Relaxed structures: Zr3TiTa2Ge4

In Zr3TiTa2Ge4, every Ta atom was replaced by V, Nb or Hf. Each began in the structure of Zr3TiTa2Ge4, and the atoms and the lattice relaxed within its symmetry.

Zr3TiTa2Ge4 (Amm2), relaxed in r2SCAN+rVV10:
{"group": "Amm2", "cell": {"a": 3.7, "b": 9.826, "c": 9.722}, "sites": [["Ge", "2b", 0.5, 0, 0.3716], ["Ge", "2b", 0.5, 0, 0.6391], ["Ge", "4e", 0.5, 0.1276, 0.9942], ["Ta", "4e", 0.5, 0.2498, 0.7492], ["Ti", "2a", 0, 0, 0.8282], ["Zr", "2a", 0, 0, 0.1708], ["Zr", "4d", 0, 0.1733, 0.5017]]}

Zr3TiTa2Ge4 (Amm2), relaxed in HSE06:
{"group": "Amm2", "cell": {"a": 3.701, "b": 9.823, "c": 9.727}, "sites": [["Ge", "2b", 0.5, 0, 0.3714], ["Ge", "2b", 0.5, 0, 0.639], ["Ge", "4e", 0.5, 0.1279, 0.9945], ["Ta", "4e", 0.5, 0.2495, 0.7493], ["Ti", "2a", 0, 0, 0.8284], ["Zr", "2a", 0, 0, 0.1705], ["Zr", "4d", 0, 0.1731, 0.5016]]}

Zr3TiV2Ge4 (Amm2), relaxed in PBEsol:
{"group": "Amm2", "cell": {"a": 3.746, "b": 9.53, "c": 9.372}, "sites": [["Ge", "2b", 0.5, 0, 0.3692], ["Ge", "2b", 0.5, 0, 0.6434], ["Ge", "4e", 0.5, 0.1309, 0.9926], ["Ti", "2a", 0, 0, 0.8291], ["V", "4e", 0.5, 0.249, 0.2484], ["Zr", "2a", 0, 0, 0.17], ["Zr", "4d", 0, 0.1733, 0.5031]]}

Zr3TiV2Ge4 (Amm2), relaxed in r2SCAN+rVV10:
{"group": "Amm2", "cell": {"a": 3.775, "b": 9.57, "c": 9.411}, "sites": [["Ge", "2b", 0.5, 0, 0.3696], ["Ge", "2b", 0.5, 0, 0.6427], ["Ge", "4e", 0.5, 0.1303, 0.9929], ["Ti", "2a", 0, 0, 0.8284], ["V", "4e", 0.5, 0.2495, 0.2486], ["Zr", "2a", 0, 0, 0.1705], ["Zr", "4d", 0, 0.1739, 0.5029]]}

Zr3TiV2Ge4 (Amm2), relaxed in HSE06:
{"group": "Amm2", "cell": {"a": 3.774, "b": 9.563, "c": 9.385}, "sites": [["Ge", "2b", 0.5, 0, 0.3699], ["Ge", "2b", 0.5, 0, 0.6423], ["Ge", "4e", 0.5, 0.1301, 0.9932], ["Ti", "2a", 0, 0, 0.8279], ["V", "4e", 0.5, 0.2499, 0.2487], ["Zr", "2a", 0, 0, 0.171], ["Zr", "4d", 0, 0.1747, 0.5025]]}

Zr3TiNb2Ge4 (Amm2), relaxed in PBEsol:
{"group": "Amm2", "cell": {"a": 3.673, "b": 9.821, "c": 9.701}, "sites": [["Ge", "2b", 0.5, 0, 0.3724], ["Ge", "2b", 0.5, 0, 0.6386], ["Ge", "4e", 0.5, 0.1272, 0.9938], ["Nb", "4e", 0.5, 0.2498, 0.249], ["Ti", "2a", 0, 0, 0.828], ["Zr", "2a", 0, 0, 0.1712], ["Zr", "4d", 0, 0.1738, 0.502]]}

Zr3TiNb2Ge4 (Amm2), relaxed in r2SCAN+rVV10:
{"group": "Amm2", "cell": {"a": 3.709, "b": 9.859, "c": 9.741}, "sites": [["Ge", "2b", 0.5, 0, 0.3727], ["Ge", "2b", 0.5, 0, 0.6382], ["Ge", "4e", 0.5, 0.1267, 0.994], ["Nb", "4e", 0.5, 0.2499, 0.7491], ["Ti", "2a", 0, 0, 0.8277], ["Zr", "2a", 0, 0, 0.1715], ["Zr", "4d", 0, 0.174, 0.5018]]}

Zr3TiNb2Ge4 (Amm2), relaxed in HSE06:
{"group": "Amm2", "cell": {"a": 3.712, "b": 9.842, "c": 9.728}, "sites": [["Ge", "2b", 0.5, 0, 0.3723], ["Ge", "2b", 0.5, 0, 0.6384], ["Ge", "4e", 0.5, 0.1272, 0.9942], ["Nb", "4e", 0.5, 0.2496, 0.7493], ["Ti", "2a", 0, 0, 0.8279], ["Zr", "2a", 0, 0, 0.1711], ["Zr", "4d", 0, 0.1738, 0.5017]]}

Zr3TiHf2Ge4 (Amm2), relaxed in PBEsol:
{"group": "Amm2", "cell": {"a": 3.626, "b": 10.055, "c": 9.983}, "sites": [["Ge", "2b", 0.5, 0, 0.3717], ["Ge", "2b", 0.5, 0, 0.6383], ["Ge", "4e", 0.5, 0.1271, 0.9945], ["Hf", "4e", 0.5, 0.25, 0.2493], ["Ti", "2a", 0, 0, 0.8307], ["Zr", "2a", 0, 0, 0.1692], ["Zr", "4d", 0, 0.1711, 0.5013]]}

Zr3TiHf2Ge4 (Amm2), relaxed in r2SCAN+rVV10:
{"group": "Amm2", "cell": {"a": 3.669, "b": 10.083, "c": 10.02}, "sites": [["Ge", "2b", 0.5, 0, 0.3712], ["Ge", "2b", 0.5, 0, 0.6387], ["Ge", "4e", 0.5, 0.1274, 0.9946], ["Hf", "4e", 0.5, 0.2497, 0.7494], ["Ti", "2a", 0, 0, 0.8312], ["Zr", "2a", 0, 0, 0.1687], ["Zr", "4d", 0, 0.1706, 0.5011]]}

Zr3TiHf2Ge4 (Amm2), relaxed in HSE06:
{"group": "Amm2", "cell": {"a": 3.674, "b": 10.096, "c": 10.041}, "sites": [["Ge", "2b", 0.5, 0, 0.3708], ["Ge", "2b", 0.5, 0, 0.6387], ["Ge", "4e", 0.5, 0.1276, 0.9949], ["Hf", "4e", 0.5, 0.2493, 0.7497], ["Ti", "2a", 0, 0, 0.8319], ["Zr", "2a", 0, 0, 0.1681], ["Zr", "4d", 0, 0.17, 0.5007]]}
